Relaxed structures: CdTe

In strained CdTe, one Te atom in 16 was replaced by As or Sb. All runs used one cell of 32 atoms, in which the atoms and the lattice normal to the strained plane relaxed.

CdTe (Imm2), under +1% of biaxial strain in the (110) plane, relaxed in PBEsol (VASP):
{"group": "Imm2", "cell": {"a": 4.547, "b": 4.637, "c": 6.558}, "sites": [["Cd", "2a", 0, 0, 0.9981], ["Te", "2b", 0, 0.5, 0.7519]]}

As substituting for Te in CdTe (Imm2), under +1% of biaxial strain in the (110) plane, 1 in 16, relaxed in PBEsol (VASP):
{"group": "Fmm2", "cell": {"a": 17.973, "b": 18.549, "c": 13.116}, "sites": [["As", "4a", 0, 0, 0.0011], ["Cd", "8c", 0, 0.1147, 0.1135], ["Cd", "8c", 0, 0.126, 0.6243], ["Cd", "8d", 0.1151, 0, 0.8821], ["Cd", "8d", 0.1257, 0, 0.3723], ["Cd", "16e", 0.124, 0.25, 0.8731], ["Cd", "16e", 0.2497, 0.1243, 0.1242], ["Te", "4a", 0, 0, 0.5019], ["Te", "8b", 0.25, 0.25, 0.0015], ["Te", "8c", 0, 0.2481, 0.0035], ["Te", "8d", 0.2482, 0, 0.0002], ["Te", "16e", 0.123, 0.125, 0.25], ["Te", "16e", 0.1251, 0.1236, 0.7532]]}

Sb substituting for Te in CdTe (Imm2), under +1% of biaxial strain in the (110) plane, 1 in 16, relaxed in PBEsol (VASP):
{"group": "Fmm2", "cell": {"a": 18.117, "b": 18.549, "c": 13.116}, "sites": [["Cd", "8c", 0, 0.1216, 0.1207], ["Cd", "8c", 0, 0.1249, 0.6246], ["Cd", "8d", 0.1211, 0, 0.8757], ["Cd", "8d", 0.1251, 0, 0.3727], ["Cd", "16e", 0.1246, 0.2494, 0.8744], ["Cd", "16e", 0.2492, 0.1246, 0.1236], ["Sb", "4a", 0, 0, 0.0018], ["Te", "4a", 0, 0, 0.5012], ["Te", "8b", 0.25, 0.25, 0.0013], ["Te", "8c", 0, 0.2499, 0.5024], ["Te", "8d", 0.2495, 0, 0.0002], ["Te", "16e", 0.1245, 0.1257, 0.2516], ["Te", "16e", 0.1257, 0.1247, 0.7508]]}
